Relaxed structures: Ti2Pt3Zn2

In Ti2Pt3Zn2, one Zn atom in 8 was replaced by Al or Ga. All runs used one cell of 28 atoms, in which the atoms and the lattice relaxed.

Ti2Pt3Zn2 (R-3m), relaxed in r2SCAN+rVV10+SOC:
{"group": "R-3m", "cell": {"a": 4.397, "c": 19.93}, "sites": [["Pt", "3a", 0, 0, 0], ["Pt", "6c", 0, 0, 0.2579], ["Ti", "6c", 0, 0, 0.3892], ["Zn", "6c", 0, 0, 0.1311]]}

Al substituting for Zn in Ti2Pt3Zn2 (R-3m), 1 in 8, relaxed in r2SCAN:
{"group": "R3m", "cell": {"a": 8.844, "c": 20.015}, "sites": [["Al", "3a", 0, 0, 0.6299], ["Pt", "3a", 0, 0, 0.2408], ["Pt", "3a", 0, 0, 0.4976], ["Pt", "3a", 0, 0, 0.7541], ["Pt", "9b", 0.0017, 0.5009, 0.7578], ["Pt", "9b", 0.0099, 0.505, 0.2436], ["Pt", "9b", 0.0181, 0.5091, 0.5015], ["Ti", "3a", 0, 0, 0.111], ["Ti", "3a", 0, 0, 0.8907], ["Ti", "9b", 0.0014, 0.5007, 0.1113], ["Ti", "9b", 0.0055, 0.5027, 0.8871], ["Zn", "3a", 0, 0, 0.3677], ["Zn", "9b", 0.1667, 0.3333, 0.9643], ["Zn", "9b", 0.168, 0.3361, 0.7038]]}

Al substituting for Zn in Ti2Pt3Zn2 (R-3m), 1 in 8, relaxed in PBEsol:
{"group": "R3m", "cell": {"a": 8.797, "c": 19.877}, "sites": [["Al", "3a", 0, 0, 0.6303], ["Pt", "3a", 0, 0, 0.2407], ["Pt", "3a", 0, 0, 0.4982], ["Pt", "3a", 0, 0, 0.7554], ["Pt", "9b", 0.0015, 0.5007, 0.7584], ["Pt", "9b", 0.0086, 0.5043, 0.2427], ["Pt", "9b", 0.0152, 0.5076, 0.5012], ["Ti", "3a", 0, 0, 0.1106], ["Ti", "3a", 0, 0, 0.8917], ["Ti", "9b", 0.0013, 0.5007, 0.1102], ["Ti", "9b", 0.0052, 0.5026, 0.888], ["Zn", "3a", 0, 0, 0.368], ["Zn", "9b", 0.1668, 0.3335, 0.9644], ["Zn", "9b", 0.1685, 0.337, 0.7036]]}

Al substituting for Zn in Ti2Pt3Zn2 (R-3m), 1 in 8, relaxed in r2SCAN+rVV10+SOC:
{"group": "R3m", "cell": {"a": 8.803, "c": 19.94}, "sites": [["Al", "3a", 0, 0, 0.6304], ["Pt", "3a", 0, 0, 0.241], ["Pt", "3a", 0, 0, 0.4981], ["Pt", "3a", 0, 0, 0.7548], ["Pt", "9b", 0.0014, 0.5007, 0.7579], ["Pt", "9b", 0.0088, 0.5044, 0.2433], ["Pt", "9b", 0.0152, 0.5076, 0.5013], ["Ti", "3a", 0, 0, 0.111], ["Ti", "3a", 0, 0, 0.8911], ["Ti", "9b", 0.0011, 0.5006, 0.1108], ["Ti", "9b", 0.005, 0.5025, 0.8875], ["Zn", "3a", 0, 0, 0.3678], ["Zn", "9b", 0.1668, 0.3335, 0.9645], ["Zn", "9b", 0.1684, 0.3367, 0.7035]]}

Ga substituting for Zn in Ti2Pt3Zn2 (R-3m), 1 in 8, relaxed in r2SCAN:
{"group": "R3m", "cell": {"a": 8.85, "c": 19.998}, "sites": [["Ga", "3a", 0, 0, 0.6291], ["Pt", "3a", 0, 0, 0.2413], ["Pt", "3a", 0, 0, 0.4975], ["Pt", "3a", 0, 0, 0.7545], ["Pt", "9b", 0.0015, 0.5007, 0.7582], ["Pt", "9b", 0.0047, 0.5024, 0.243], ["Pt", "9b", 0.0123, 0.5062, 0.5009], ["Ti", "3a", 0, 0, 0.1116], ["Ti", "3a", 0, 0, 0.8889], ["Ti", "9b", 0.001, 0.5005, 0.1114], ["Ti", "9b", 0.004, 0.502, 0.8882], ["Zn", "3a", 0, 0, 0.3681], ["Zn", "9b", 0.0006, 0.5003, 0.6311], ["Zn", "9b", 0.169, 0.3381, 0.7036]]}

Ga substituting for Zn in Ti2Pt3Zn2 (R-3m), 1 in 8, relaxed in PBEsol:
{"group": "R3m", "cell": {"a": 8.802, "c": 19.863}, "sites": [["Ga", "3a", 0, 0, 0.6295], ["Pt", "3a", 0, 0, 0.2411], ["Pt", "3a", 0, 0, 0.498], ["Pt", "3a", 0, 0, 0.7554], ["Pt", "9b", 0.0012, 0.5006, 0.7588], ["Pt", "9b", 0.0039, 0.502, 0.2422], ["Pt", "9b", 0.0101, 0.505, 0.5007], ["Ti", "3a", 0, 0, 0.1111], ["Ti", "3a", 0, 0, 0.89], ["Ti", "9b", 0.0008, 0.5004, 0.1104], ["Ti", "9b", 0.0036, 0.5018, 0.8891], ["Zn", "3a", 0, 0, 0.3683], ["Zn", "9b", 0.0003, 0.5001, 0.6311], ["Zn", "9b", 0.1694, 0.3387, 0.7033]]}

Ga substituting for Zn in Ti2Pt3Zn2 (R-3m), 1 in 8, relaxed in r2SCAN+rVV10+SOC:
{"group": "R3m", "cell": {"a": 8.807, "c": 19.924}, "sites": [["Ga", "3a", 0, 0, 0.6296], ["Pt", "3a", 0, 0, 0.2415], ["Pt", "3a", 0, 0, 0.4979], ["Pt", "3a", 0, 0, 0.7549], ["Pt", "9b", 0.0012, 0.5006, 0.7583], ["Pt", "9b", 0.0041, 0.5021, 0.2428], ["Pt", "9b", 0.01, 0.505, 0.5007], ["Ti", "3a", 0, 0, 0.1115], ["Ti", "3a", 0, 0, 0.8893], ["Ti", "9b", 0.0007, 0.5004, 0.111], ["Ti", "9b", 0.0035, 0.5017, 0.8886], ["Zn", "3a", 0, 0, 0.3681], ["Zn", "9b", 0.0004, 0.5002, 0.6312], ["Zn", "9b", 0.1693, 0.3386, 0.7032]]}
